Relaxed structures: Pt2NiCu3

Films of Pt2NiCu3 were cut with (100) or (110) faces. Each has the bulk's composition, and bare surfaces. Indices refer to the conventional cell of the ordered crystal (C2/m). The in-plane lattice was held at the bulk's, and all atoms relaxed.

The (100) surface of Pt2NiCu3 (C2/m), 11.7 Å film, relaxed in r2SCAN:
18
Lattice="7.2652 0 0 0 2.6739 0 0 0 23.4302" pbc="T T F"
Cu 3.709 1.337 6.566
Pt 7.177 1.337 6.605
Cu 1.839 0 7.655
Ni 5.405 0 7.797
Pt 3.652 1.337 9.09
Cu 7.124 1.337 9.127
Pt 1.665 0 10.418
Cu 5.455 0 10.423
Cu 3.539 1.337 11.715
Ni 7.172 1.337 11.715
Cu 1.623 0 13.007
Pt 5.413 0 13.013
Pt 3.426 1.337 14.341
Cu 7.22 1.337 14.303
Ni 1.673 0 15.633
Cu 5.239 0 15.775
Pt 7.166 1.337 16.825
Cu 3.369 1.337 16.864

The (100) surface of Pt2NiCu3 (C2/m), 11.7 Å film, relaxed in PBEsol:
18
Lattice="7.2363 0 0 0 2.6579 0 0 0 23.4302" pbc="T T F"
Cu 3.669 1.329 6.592
Pt 7.145 1.329 6.61
Cu 1.808 0 7.694
Ni 5.381 0 7.807
Pt 3.63 1.329 9.103
Cu 7.098 1.329 9.127
Pt 1.659 0 10.422
Cu 5.43 0 10.427
Cu 3.525 1.329 11.715
Ni 7.143 1.329 11.715
Cu 1.62 0 13.003
Pt 5.391 0 13.009
Pt 3.42 1.329 14.327
Cu 7.188 1.329 14.303
Ni 1.669 0 15.623
Cu 5.242 0 15.736
Cu 3.381 1.329 16.838
Pt 7.141 1.329 16.82

The (100) surface of Pt2NiCu3 (C2/m), 11.7 Å film, relaxed in r2SCAN+rVV10:
18
Lattice="7.234 0 0 0 2.6653 0 0 0 23.4302" pbc="T T F"
Cu 3.684 1.333 6.579
Pt 7.149 1.333 6.612
Cu 1.826 0 7.68
Ni 5.384 0 7.805
Pt 3.639 1.333 9.099
Cu 7.091 1.333 9.132
Pt 1.657 0 10.421
Cu 5.434 0 10.428
Cu 3.524 1.333 11.715
Ni 7.141 1.333 11.715
Cu 1.614 0 13.002
Pt 5.391 0 13.009
Pt 3.408 1.333 14.331
Cu 7.19 1.333 14.299
Ni 1.664 0 15.625
Cu 5.222 0 15.75
Pt 7.133 1.333 16.818
Cu 3.363 1.333 16.852

The (110) surface of Pt2NiCu3 (C2/m), 10.1 Å film, relaxed in r2SCAN:
24
Lattice="4.505 -0.001 0 -1.6672 6.689 0 0 0 22.2427" pbc="T T F"
Pt 1.87 1.351 6.585
Cu 3.122 4.383 6.703
Cu 4.11 0.176 7.283
Ni 0.987 3.517 7.483
Pt 0.221 5.776 8.062
Cu 3.314 2.57 8.26
Pt 1.04 1.573 9.032
Cu 2.433 4.833 9.035
Cu 3.31 0.482 9.857
Ni 0.226 3.884 9.868
Cu 2.526 2.931 10.703
Pt -0.578 6.113 10.71
Pt 0.262 1.923 11.533
Cu 1.663 5.104 11.54
Cu 2.546 0.863 12.386
Ni -0.542 4.151 12.375
Cu 1.756 3.202 13.208
Pt -1.356 6.463 13.211
Cu 0.875 5.465 13.983
Pt -0.537 2.26 14.181
Ni 3.202 4.518 14.759
Cu 1.746 1.17 14.96
Cu 1.067 3.652 15.539
Pt 2.319 6.684 15.658

The (110) surface of Pt2NiCu3 (C2/m), 10.1 Å film, relaxed in PBEsol:
24
Lattice="4.4886 0.0011 0 -1.6581 6.6586 0 0 0 22.2427" pbc="T T F"
Pt 1.862 1.342 6.608
Cu 3.11 4.366 6.727
Cu 4.091 0.183 7.308
Ni 0.978 3.503 7.497
Pt 0.216 5.757 8.081
Cu 3.302 2.554 8.277
Pt 1.036 1.564 9.045
Cu 2.42 4.815 9.046
Cu 3.297 0.485 9.864
Ni 0.225 3.866 9.878
Cu 2.518 2.912 10.706
Pt -0.575 6.09 10.707
Pt 0.264 1.91 11.536
Cu 1.659 5.089 11.536
Cu 2.538 0.858 12.378
Ni -0.536 4.134 12.365
Cu 1.757 3.187 13.196
Pt -1.347 6.436 13.198
Cu 0.876 5.447 13.966
Pt -0.527 2.243 14.162
Ni 3.199 4.498 14.746
Cu 1.745 1.16 14.935
Cu 1.067 3.635 15.515
Pt 2.315 6.659 15.634

The (110) surface of Pt2NiCu3 (C2/m), 10.1 Å film, relaxed in r2SCAN+rVV10:
24
Lattice="4.4868 -0.0023 0 -1.6624 6.6621 0 0 0 22.2427" pbc="T T F"
Pt 1.864 1.346 6.59
Cu 3.107 4.362 6.707
Cu 4.092 0.174 7.292
Ni 0.979 3.503 7.487
Pt 0.216 5.753 8.073
Cu 3.3 2.559 8.27
Pt 1.037 1.565 9.036
Cu 2.42 4.811 9.04
Cu 3.297 0.48 9.862
Ni 0.225 3.868 9.871
Cu 2.516 2.918 10.704
Pt -0.579 6.088 10.711
Pt 0.262 1.915 11.531
Cu 1.654 5.083 11.539
Cu 2.536 0.859 12.381
Ni -0.542 4.135 12.372
Cu 1.75 3.19 13.203
Pt -1.354 6.438 13.207
Cu 0.87 5.442 13.973
Pt -0.533 2.25 14.169
Ni 3.191 4.498 14.756
Cu 1.74 1.164 14.95
Cu 1.062 3.638 15.536
Pt 2.306 6.655 15.653
